Na2Ag2TeSe (P4/nmm)

This crystal was derived from NaCuSe (P4/nmm) by replacing Cu by Ag, then making a 2 + 2 superlattice of Se and Te (001) planes.

We optimised the atoms and lattice with plane-wave PBEsol in our DFT code, keeping the symmetry. We then ran the hybrid HSE06 (VASP) and MS2 (VASP) on the result. For comparison we relaxed it with the machine-learned potential SevenNet-0.

Computing times, on virtual CPUs of a shared Intel Xeon (Granite Rapids) server
Method | k-points | One run
PBEsol (our DFT code) | 6×6×2 | 85 s on 1 CPU
MS2 (VASP) | 6×6×2 | not given
HSE06 (VASP) | 3×3×1 | not given
SevenNet-0 | n/a | under 1 s on 1 CPU
One run is the wall time to compute the 12-atom cell from scratch, at fixed geometry with those k-points, plus any analysis of its bands, orbitals and charges, which differs between methods.

Spin-orbit coupling is left out of the properties listed below, though the crystal holds Te.

{"space_group": "P4/nmm (No. 129, origin choice 1)", "abc_angstrom": [4.351, 4.351, 14.58], "angles": [90, 90, 90], "sites": [["Na", "2c", 0.5, 0, 0.0784], ["Na", "2c", 0, 0.5, 0.4125], ["Ag", "4f", 0, 0, 0.2394], ["Te", "2c", 0.5, 0, 0.3676], ["Se", "2c", 0, 0.5, 0.1227]]}

Band gap (eV): PBEsol gives 0.06, HSE06 gives 1.01, MS2 gives 0.41
Formation energy (eV/atom): PBEsol gives −0.550, SevenNet-0 gives −0.596
Volume per atom (Å³): PBEsol gives 23.01, SevenNet-0 gives 24.37
Bulk modulus (GPa): PBEsol gives 36, SevenNet-0 gives 29
Harmonic-mean electron mass (m_e): MS2 gives 0.090
Harmonic-mean hole mass (m_e): MS2 gives 0.21
Shear modulus (GPa): PBEsol gives 15, SevenNet-0 gives 10

The PBEsol gap is so narrow that the bands may be crossed or inverted. Local-orbital optB88-vdW in the program CP2K has no result, as its relaxation didn't settle in 14 steps.

At 0 K, PBEsol finds no imaginary vibration at the zone centre.